Relaxed structures: HfZrO4

In HfZrO4, one O atom in 16 (site 4 of 4) was replaced by N, F or S. All runs used one cell of 24 atoms, in which the atoms and the lattice relaxed.

N substituting for O (site 4 of 4) in HfZrO4 (Pc), 1 in 16, spin-polarized, relaxed in PBEsol (VASP):
24
Lattice="-4.244 -0.0062 -5.179 5.1457 5.2132 -0.0099 5.1108 -5.1783 0.006" pbc="T T T"
O -1.421 0.064 -5.115
O 3.691 0.055 -5.085
O 0.343 -2.081 -4.294
N 0.392 3.109 -4.284
Hf 2.113 -1.067 -4.11
Hf 2.194 4.145 -4.122
Zr -0.83 1.512 -3.674
Zr 4.344 1.532 -3.68
O 0.973 0.527 -3.464
O 6.095 0.474 -3.437
O 2.707 -2.541 -2.683
O 2.781 2.652 -2.695
O -1.889 -0.043 -2.492
O 3.239 -0.035 -2.516
O 5.008 -3.1 -1.689
O 5.074 2.109 -1.716
Hf 1.682 1.105 -1.532
Hf 6.824 1.086 -1.509
Zr 3.893 -1.502 -1.091
Zr 3.935 3.687 -1.097
O 0.557 -0.466 -0.872
O 5.653 -0.455 -0.843
O 7.384 -2.604 -0.104
O 7.442 2.574 -0.106

F substituting for O (site 4 of 4) in HfZrO4 (Pc), 1 in 16, relaxed in PBEsol (VASP):
24
Lattice="-4.2059 -0.0099 -5.1787 5.1579 5.2 -0.0541 5.1074 -5.15 -0.0326" pbc="T T T"
O 3.752 0.047 -5.152
O -1.368 0.026 -5.113
O 0.439 -2.159 -4.394
F 0.5 3.05 -4.38
Hf 2.146 -1.051 -4.154
Hf 2.278 4.186 -4.183
Zr 4.369 1.541 -3.732
Zr -0.823 1.479 -3.649
O 0.959 0.446 -3.428
O 6.099 0.421 -3.449
O 2.731 2.671 -2.756
O 2.703 -2.543 -2.71
O -1.835 -0.013 -2.518
O 3.255 -0.011 -2.538
O 5.105 -2.988 -1.859
O 5.075 2.149 -1.786
Hf 1.71 1.081 -1.551
Hf 6.807 1.103 -1.568
Zr 3.889 3.719 -1.205
Zr 3.894 -1.506 -1.126
O 0.486 -0.412 -0.784
O 5.638 -0.413 -0.847
O 7.528 -2.582 -0.155
O 7.428 2.59 -0.168

S substituting for O (site 4 of 4) in HfZrO4 (Pc), 1 in 16, relaxed in PBEsol (VASP):
24
Lattice="-4.299 -0.0286 -5.1525 5.2126 5.3739 0.0128 5.0725 -5.2348 0.0689" pbc="T T T"
O 3.601 0.197 -5.066
O 0.265 -2.018 -4.219
Hf 2.09 -1.059 -4.063
Hf 2.362 4.25 -4.104
S 5.184 -1.675 -3.666
Zr 4.416 1.626 -3.67
Zr -0.927 1.393 -3.625
O 0.935 0.567 -3.447
O 6.287 0.787 -3.447
O 2.822 2.743 -2.675
O 2.635 -2.571 -2.611
O -1.881 -0.119 -2.505
O 3.185 0.021 -2.5
O 5.031 2.15 -1.593
O 4.863 -3.334 -1.457
Hf 1.655 1.102 -1.51
Hf 6.817 1.244 -1.457
Zr 3.971 -1.51 -1.144
Zr 3.948 3.817 -1.088
O 0.571 -0.603 -0.865
O 5.712 -0.457 -0.862
O 7.417 -2.636 -0.062
O 7.536 2.734 -0.072
O 2.848 0.077 0.022
